Relaxed structures: Sr2MnCoO6

Biaxial strain was applied to Sr2MnCoO6 in the (110) plane. Positive strain is tensile. The atoms and the rest of the lattice relaxed, so that the only stress is the imposed one.

Sr2MnCoO6 (P4/mmm), -0.5% biaxial strain in the (110) plane, spin-polarized, relaxed in PBE (Quantum ESPRESSO):
{"group": "Cmmm", "cell": {"a": 5.357, "b": 5.401, "c": 7.75}, "sites": [["Co", "2c", 0, 0.5, 0.5], ["Mn", "2b", 0, 0.5, 0], ["O", "4e", 0.25, 0.25, 0], ["O", "4f", 0.25, 0.25, 0.5], ["O", "4l", 0, 0.5, 0.2467], ["Sr", "4k", 0, 0, 0.2495]]}

Sr2MnCoO6 (P4/mmm), -1% biaxial strain in the (110) plane, spin-polarized, relaxed in PBE (Quantum ESPRESSO):
{"group": "Cmmm", "cell": {"a": 5.33, "b": 5.419, "c": 7.711}, "sites": [["Co", "2c", 0, 0.5, 0.5], ["Mn", "2b", 0, 0.5, 0], ["O", "4e", 0.25, 0.25, 0], ["O", "4f", 0.25, 0.25, 0.5], ["O", "4l", 0, 0.5, 0.247], ["Sr", "4k", 0, 0, 0.2497]]}

Sr2MnCoO6 (P4/mmm), -1.5% biaxial strain in the (110) plane, spin-polarized, relaxed in PBE (Quantum ESPRESSO):
{"group": "Cmmm", "cell": {"a": 5.303, "b": 5.437, "c": 7.672}, "sites": [["Co", "2c", 0, 0.5, 0.5], ["Mn", "2b", 0, 0.5, 0], ["O", "4e", 0.25, 0.25, 0], ["O", "4f", 0.25, 0.25, 0.5], ["O", "4l", 0, 0.5, 0.2473], ["Sr", "4k", 0, 0, 0.2498]]}

Sr2MnCoO6 (P4/mmm), -1.5% biaxial strain in the (110) plane, other dimensions held, spin-polarized, relaxed in PBE (Quantum ESPRESSO):
{"group": "Cmmm", "cell": {"a": 5.303, "b": 5.384, "c": 7.672}, "sites": [["Co", "2c", 0, 0.5, 0.5], ["Mn", "2b", 0, 0.5, 0], ["O", "4e", 0.25, 0.25, 0], ["O", "4f", 0.25, 0.25, 0.5], ["O", "4l", 0, 0.5, 0.2471], ["Sr", "4k", 0, 0, 0.2499]]}
